Relaxed structures: Sr2AuIn6

One point defect at a time was put into Sr2AuIn6: Sr vacancy; In vacancy. The perfect cell has 27 atoms. Its lattice was held, and the atoms relaxed.

Sr2AuIn6 (P-3), relaxed in r2SCAN:
{"group": "P-3", "cell": {"a": 6.544, "c": 6.536}, "sites": [["Au", "1a", 0, 0, 0], ["In", "6g", 0.1725, 0.3456, 0.6779], ["Sr", "2d", "1/3", "2/3", 0.1399]]}

Sr2AuIn6 (P-3), relaxed in PBEsol:
{"group": "P-3", "cell": {"a": 6.481, "c": 6.457}, "sites": [["Au", "1a", 0, 0, 0], ["In", "6g", 0.1733, 0.3468, 0.6785], ["Sr", "2d", "1/3", "2/3", 0.1419]]}

A neutral Sr vacancy in Sr2AuIn6 (P-3), 27-atom cell, relaxed in r2SCAN:
{"group": "R3", "cell": {"a": 11.335, "c": 19.609}, "sites": [["Au", "9b", 0.0022, 0.3097, 0.6671], ["In", "9b", 0.0037, 0.1611, 0.7823], ["In", "9b", 0.0063, 0.5146, 0.2237], ["In", "9b", 0.0112, 0.5126, 0.891], ["In", "9b", 0.1613, 0.003, 0.4346], ["In", "9b", 0.1619, 0.0002, 0.1039], ["In", "9b", 0.1728, 0.3522, 0.8994], ["Sr", "3a", 0, 0, 0.6228], ["Sr", "3a", 0, 0, 0.95], ["Sr", "9b", 0.0061, 0.6689, 0.3802]]}

A neutral Sr vacancy in Sr2AuIn6 (P-3), 27-atom cell, relaxed in PBEsol:
{"group": "R3", "cell": {"a": 11.225, "c": 19.371}, "sites": [["Au", "9b", 0.0033, 0.3071, 0.6669], ["In", "9b", 0.0051, 0.1614, 0.7834], ["In", "9b", 0.0066, 0.5165, 0.2233], ["In", "9b", 0.0109, 0.5129, 0.8905], ["In", "9b", 0.1616, 0.0036, 0.433], ["In", "9b", 0.1616, 0.0005, 0.1031], ["In", "9b", 0.1734, 0.3531, 0.9013], ["Sr", "3a", 0, 0, 0.6226], ["Sr", "3a", 0, 0, 0.9494], ["Sr", "9b", 0.0075, 0.6687, 0.3812]]}

A neutral In vacancy in Sr2AuIn6 (P-3), 27-atom cell, relaxed in r2SCAN:
26
Lattice="6.5441 0 6.5362 -3.272 5.6673 6.5362 -3.272 -5.6673 6.5362" pbc="T T T"
In 0.002 -1.921 4.372
In -1.678 0.928 4.43
Au -0.358 -0.251 6.618
Sr 0.04 -3.725 7.439
Sr -3.21 1.839 7.456
Sr 3.396 1.968 7.513
In 1.685 -0.858 8.541
In 4.807 -1.015 8.586
In 0.051 1.909 8.559
In -1.605 4.761 8.631
In -3.147 -3.831 8.831
In -1.822 -1.099 8.835
In 1.6 -4.601 10.837
In 0.113 -1.957 10.882
In -4.853 1.021 10.99
In -1.624 1.027 10.978
In 1.697 0.997 10.987
In 3.272 3.733 11.022
Sr -3.189 -1.964 12.084
Sr -0.028 3.926 12.053
Sr 3.282 -1.888 12.214
Au 3.144 -5.522 13.056
Au 0.011 -0.13 13.08
In 0.063 1.946 15.088
In -1.762 -0.997 15.184
In 1.673 -0.951 15.265

A neutral In vacancy in Sr2AuIn6 (P-3), 27-atom cell, relaxed in PBEsol:
26
Lattice="6.4807 0 6.4572 -3.2403 5.6124 6.4572 -3.2403 -5.6124 6.4572" pbc="T T T"
In -0.01 -1.909 4.309
In -1.685 0.923 4.386
Au -0.301 -0.227 6.521
Sr 0.026 -3.685 7.359
Sr -3.179 1.82 7.391
Sr 3.364 1.94 7.43
In 4.759 -1.007 8.458
In 1.686 -0.864 8.453
In 0.045 1.892 8.463
In -1.584 4.717 8.511
In -1.797 -1.054 8.706
In -3.104 -3.774 8.759
In 1.58 -4.564 10.69
In 0.088 -1.985 10.733
In -4.794 1.023 10.849
In -1.611 1.012 10.876
In 1.677 1.004 10.876
In 3.233 3.707 10.934
Sr -3.158 -1.954 11.934
Sr -0.059 3.913 11.883
Sr 3.233 -1.872 12.058
Au 3.127 -5.409 12.905
Au 0.029 -0.195 12.913
In 0.054 1.922 14.858
In -1.739 -1.004 14.993
In 1.665 -0.961 15.095
